Relaxed structures: CaRuPd2Ga4

One point defect at a time was put into CaRuPd2Ga4: Ca vacancy; Ga-on-Pd antisite. The perfect cell has 32 atoms. Its lattice was held, and the atoms relaxed.

A neutral Ca vacancy in CaRuPd2Ga4 (R-3m), 32-atom cell, relaxed in r2SCAN:
{"group": "R-3m", "cell": {"a": 8.431, "c": 27.049}, "sites": [["Ca", "9e", 0, 0.5, 0], ["Ga", "6c", 0, 0, 0.1355], ["Ga", "6c", 0, 0, 0.4032], ["Ga", "18h", 0.0013, 0.5007, 0.8659], ["Ga", "18h", 0.0147, 0.5073, 0.5972], ["Pd", "6c", 0, 0, 0.2377], ["Pd", "18h", 0.0023, 0.5011, 0.2334], ["Ru", "3b", 0, 0, 0.5], ["Ru", "9d", 0, 0.5, 0.5]]}

A neutral Ca vacancy in CaRuPd2Ga4 (R-3m), 32-atom cell, relaxed in PBEsol:
{"group": "R-3m", "cell": {"a": 8.408, "c": 26.559}, "sites": [["Ca", "9e", 0, 0.5, 0], ["Ga", "6c", 0, 0, 0.135], ["Ga", "6c", 0, 0, 0.4017], ["Ga", "18h", 0.0019, 0.5009, 0.8669], ["Ga", "18h", 0.017, 0.5085, 0.5995], ["Pd", "6c", 0, 0, 0.2383], ["Pd", "18h", 0.0023, 0.5011, 0.2338], ["Ru", "3b", 0, 0, 0.5], ["Ru", "9d", 0, 0.5, 0.5]]}

A neutral Ga-on-Pd antisite in CaRuPd2Ga4 (R-3m), 32-atom cell, relaxed in r2SCAN:
{"group": "R3m", "cell": {"a": 8.431, "c": 27.049}, "sites": [["Ca", "3a", 0, 0, 0.9928], ["Ca", "9b", 0.1838, 0.3676, 0.3348], ["Ga", "3a", 0, 0, 0.1437], ["Ga", "3a", 0, 0, 0.2992], ["Ga", "3a", 0, 0, 0.3964], ["Ga", "3a", 0, 0, 0.5901], ["Ga", "3a", 0, 0, 0.864], ["Ga", "9b", 0.0044, 0.5022, 0.8631], ["Ga", "9b", 0.1673, 0.3345, 0.4648], ["Ga", "9b", 0.1733, 0.3466, 0.7371], ["Ga", "9b", 0.1785, 0.357, 0.9248], ["Pd", "3a", 0, 0, 0.7598], ["Pd", "9b", 0.168, 0.336, 0.0975], ["Pd", "9b", 0.1689, 0.3378, 0.5664], ["Ru", "3a", 0, 0, 0.495], ["Ru", "9b", 0.0075, 0.5037, 0.4978]]}

A neutral Ga-on-Pd antisite in CaRuPd2Ga4 (R-3m), 32-atom cell, relaxed in PBEsol:
{"group": "R3m", "cell": {"a": 8.408, "c": 26.559}, "sites": [["Ca", "3a", 0, 0, 0.993], ["Ca", "9b", 0.1828, 0.3656, 0.3347], ["Ga", "3a", 0, 0, 0.1427], ["Ga", "3a", 0, 0, 0.2983], ["Ga", "3a", 0, 0, 0.3961], ["Ga", "3a", 0, 0, 0.5913], ["Ga", "3a", 0, 0, 0.8647], ["Ga", "9b", 0.0069, 0.5035, 0.8644], ["Ga", "9b", 0.167, 0.334, 0.4641], ["Ga", "9b", 0.1733, 0.3465, 0.7356], ["Ga", "9b", 0.1768, 0.3536, 0.9263], ["Pd", "3a", 0, 0, 0.7594], ["Pd", "9b", 0.1674, 0.3348, 0.0973], ["Pd", "9b", 0.1684, 0.3368, 0.5665], ["Ru", "3a", 0, 0, 0.4951], ["Ru", "9b", 0.0083, 0.5041, 0.4976]]}
